Ir8Mg5CdSi2 (Amm2)

This crystal was built from Ir4Zn3Si (I4/mmm) by replacing Zn by Cd, then replacing 83.3% of the Cd by Mg in an ordered pattern.

How was it computed?
r2SCAN: meta-GGA DFT (our DFT code), gave the structure
HSE06: hybrid DFT (our DFT code), relaxed for itself
PBEsol: plane-wave DFT (our DFT code), relaxed for itself

Computing times, on virtual CPUs of a shared AMD EPYC server
Method | k-points | One run
r2SCAN (our DFT code) | 5×5×5 | 2.5 min on 1 CPU
r2SCAN (VASP) | 5×5×5 | not given
PBEsol (our DFT code) | 5×5×5 | 91 s on 1 CPU
r2SCAN-L (VASP) | 5×5×5 | not given
r2SCAN+SOC (our DFT code) | 5×5×5 | 3.6 min on 2 CPUs
HSE06 (our DFT code) | 5×5×5 | 79 s on 8 CPUs
HSE12s (our DFT code) | 5×5×5 | 89 s on 8 CPUs
One run is the wall time to compute the 16-atom cell from scratch, at fixed geometry with those k-points, plus any analysis of its bands, orbitals and charges, which differs between methods.

HSE06 tends to make a metal's bands too wide and its moments too large, so a GGA is often nearer to measurement. The density of states is a broadened average over interpolated bands, and can be 20% or more from the value at the Fermi level itself.

Where are the atoms?
{"space_group": "Amm2 (No. 38)", "abc_angstrom": [6.045, 6.051, 12.489], "angles": [90, 90, 90], "sites": [["Si", "2a", 0, 0, 0.4964], ["Si", "2b", 0.5, 0, 0.0023], ["Mg", "2a", 0, 0, 0.9992], ["Mg", "2b", 0.5, 0, 0.5016], ["Mg", "2a", 0, 0, 0.2482], ["Mg", "2b", 0.5, 0, 0.7472], ["Mg", "2b", 0.5, 0, 0.252], ["Cd", "2a", 0, 0, 0.752], ["Ir", "8f", 0.2506, 0.2484, 0.1154], ["Ir", "8f", 0.2533, 0.2482, 0.3848]]}

What does the calculation predict?
Property | Method and value
Formation energy (eV/atom) | r2SCAN gives −0.439, HSE06 gives −0.523, PBEsol gives −0.364
Volume per atom (Å³) | r2SCAN gives 14.28, HSE06 gives 14.17, PBEsol gives 14.17
Density of states within 0.4 eV of E_F (states/eV per atom) | r2SCAN gives 0.34, HSE06 gives 0.23, PBEsol gives 0.41

It has no band gap in r2SCAN, and the states at the Fermi level are mainly Ir d. It has none in HSE06 or HSE12s either.

What is known of its stability?
At 0 K, the machine-learned potential MACE-MPA-0 finds no imaginary vibration in a supercell of 64 atoms. Its r2SCAN energy of mixing from Ir4Cd3Si and Ir4Mg3Si in the I4/mmm structure is −10 meV/atom.